Trigonal ZrV2N3 from first principles

ZrV2N3 was built from ZrNb2N3 (R32; itself made from NbN by substitution) by replacing Nb by V.

How was it computed?
The geometry is from r2SCAN (our DFT code, 500 eV cutoff) under symmetry constraints. Values from PBEsol (our DFT code) follow a separate relaxation.

Computing times, on virtual CPUs of a shared AMD EPYC server
Method | k-points | One run
r2SCAN (our DFT code) | 8×8×8 | 92 s on 1 CPU
PBEsol (our DFT code) | 8×8×8 | 57 s on 1 CPU
SCAN+rVV10 (VASP) | 8×8×8 | not given
r2SCAN+D3(BJ)-ATM (our DFT code) | 8×8×8 | 1.9 min on 1 CPU
HSE06 (our DFT code) | 4×4×4 | 1.7 min on 1 CPU
PBEsol+DMFT (w2dynamics) | 8×8×8 | not given
One run is the wall time to compute the 12-atom cell from scratch, at fixed geometry with those k-points, plus any analysis of its bands, orbitals and charges, which differs between methods. DMFT's k-points and times are for primitive cells, which can have fewer atoms, and one run covers its bands and all the iterations of its loop.

The resistivity is only the part that phonons cause in a perfect, ordered crystal, by the Boltzmann equation with harmonic phonons and no thermal expansion. In tests, half of 74 compounds measured 1.1 to 2 times r2SCAN's value, or 1.2 to 2.1 times PBEsol's, in part from their defects. A quarter measured more, carbides often several times as much, and a few about a third less than was computed. With a mean free path under about 3 nm a real metal's resistivity begins to saturate. That is left out, and may be why PBEsol puts titanium's and vanadium's about 25% high. Vanadium's is 60% high in r2SCAN, which makes its coupling too strong. The mean over directions is the inverse of the mean conductivity, and is near a polycrystal's value.

What does the calculation predict?
Formation energy (eV/atom): r2SCAN gives −1.324, PBEsol gives −1.337
Volume per atom (Å³): r2SCAN gives 9.67, PBEsol gives 9.47
Resistivity from phonons at 300 K (mean over directions), in μΩ cm: r2SCAN gives 120.2, PBEsol gives 68.7
Bulk modulus (GPa): PBEsol gives 307

It has no band gap in r2SCAN, and the states at the Fermi level are mainly V d. Dynamical mean-field theory (PBEsol+DMFT in w2dynamics; U = 5.8 eV and J = 0.64 eV on V d; a static U of 6 eV on N p) describes the paramagnet at 600 K. Such results depend on U and J, and some true Mott insulators stay metals. The paramagnet is a metal whose quasiparticles are damped, so its mass enhancement is rough. It has a mass enhancement of 1.5 and unscreened d moments of up to 0.7 μB.

What is known of its stability?
At 0 K, r2SCAN finds no imaginary vibration in a supercell of 96 atoms, though the machine-learned potential MACE-MPA-0 finds it unstable, with imaginary vibration at the zone centre (down to 46i cm⁻¹).

Where are the atoms?
The crystal is trigonal (R32). Its primitive cell in extended XYZ format, in Å:
12
Lattice="2.5122 1.4504 5.3075 -2.5122 1.4504 5.3075 0 -2.9009 5.3075" pbc="T T T"
N 0.809 -1.497 6.726
N -1.701 -0.048 9.197
N -1.701 0.048 6.726
N 0.809 1.497 9.197
N 0.892 1.449 6.726
N 0.892 -1.449 9.197
Zr 0 0 5.307
Zr 0 0 10.615
V 1.683 0 7.961
V -0.842 1.458 7.961
V 0 0 0
V -0.842 -1.458 7.961